LuZnSn (F-43m)

LuZnSn was derived from LuAuSn (F-43m) by replacing Au by Zn.

Method
The geometry is from PBEsol (VASP, 500 eV cutoff) under symmetry constraints. Values from the machine-learned potential PET-OMAD-S and LDA (GPAW) follow a separate relaxation.

Computing times, on virtual CPUs of a shared Intel Xeon server
Method | k-points | One run
PBEsol (VASP) | 10×10×10 | not given
LDA (GPAW) | 10×10×10 | 2 min on 2 CPUs
r2SCAN (VASP) | 10×10×10 | not given
PET-OMAD-S | n/a | under 1 s on 1 CPU
One run is the wall time to compute the 3-atom cell from scratch, at fixed geometry with those k-points, plus any analysis of its bands, orbitals and charges, which differs between methods.

The thermal expansion is from quasi-harmonic theory to first order, for the perfect crystal. Against 85 measured crystals, PBEsol's mean coefficient was typically 8% off in insulators and 12% in metals, mostly too low, and one time in ten a quarter off or more. The phonons were computed in supercells, with k-meshes of their own and a smearing of 0.3 eV. The heat capacity is that of harmonic phonons and any free electrons at the static lattice, with the work of expansion. Against 97 measured crystals, PBEsol's heat capacity was typically 1.5% off, and one time in ten 5% or more.

Structure
The crystal is cubic (F-43m). Its primitive cell in fractional coordinates:
a, b, c = 4.547, 4.547, 4.547 Å; α, β, γ = 60°, 60°, 60°
Sn 0 0 0
Lu 0.5 0.5 0.5
Zn 0.25 0.25 0.25

Properties
Property | Method and value
Formation energy (eV/atom) | PBEsol gives −0.344, PET-OMAD-S gives −0.396, LDA gives −0.369
Volume per atom (Å³) | PBEsol gives 22.16, PET-OMAD-S gives 22.45, LDA gives 21.16
Mean linear thermal expansion coefficient at 300 K (10⁻⁶/K) | PBEsol gives 19.6
Heat capacity at constant pressure at 300 K (J/(K·mol of atoms)) | PBEsol gives 25.5

It has no band gap in PBEsol.

Stability
At 0 K, PBEsol finds no imaginary vibration at the zone centre.